RbLaAs (Imm2)

This crystal was built from KLaAs (Imm2; itself made from Ba2Bi by substitution) by replacing K by Rb.

r2SCAN: meta-GGA DFT (VASP), gave the structure
PBEsol: plane-wave DFT (VASP), relaxed for itself
PET-OMat-S: machine-learned potential, relaxed for itself

Computing times, on virtual CPUs of a shared Intel Xeon server
Method | k-points | One run
r2SCAN (VASP) | 9×9×9 | 3 min on 8 CPUs
PBEsol (VASP) | 9×9×9 | 2.5 min on 4 CPUs
PET-OMat-S | n/a | under 1 s on 1 CPU
One run is the wall time to compute the 6-atom cell from scratch, at fixed geometry with those k-points, plus any analysis of its bands, orbitals and charges, which differs between methods.

A machine-learned potential finds that this structure, once disturbed, distorts and gains at least 221 meV per atom. The density of states is a broadened average over interpolated bands, and can be 20% or more from the value at the Fermi level itself.

{"space_group": "Imm2 (No. 44)", "abc_angstrom": [4.584, 5.275, 16.773], "angles": [90, 90, 90], "sites": [["Rb", "2a", 0, 0, 0.3236], ["Rb", "2b", 0.5, 0, 0.489], ["As", "2a", 0, 0, 0.1295], ["As", "2a", 0, 0, 0.8658], ["La", "2b", 0.5, 0, 0.0025], ["La", "2a", 0, 0, 0.6897]]}

Property | r2SCAN | PBEsol | PET-OMat-S
Formation energy (eV/atom) | −0.644 | −0.441 | −0.450
Volume per atom (Å³) | 33.80 | 32.11 | 34.25
Density of states at E_F (states/eV per atom) | 0.58 | 0.73 | n/a

It has no band gap in r2SCAN, and the states at the Fermi level are mainly La d.

At 0 K, PET-OMat-S finds it unstable, with imaginary vibration at the zone centre (down to 55i cm⁻¹).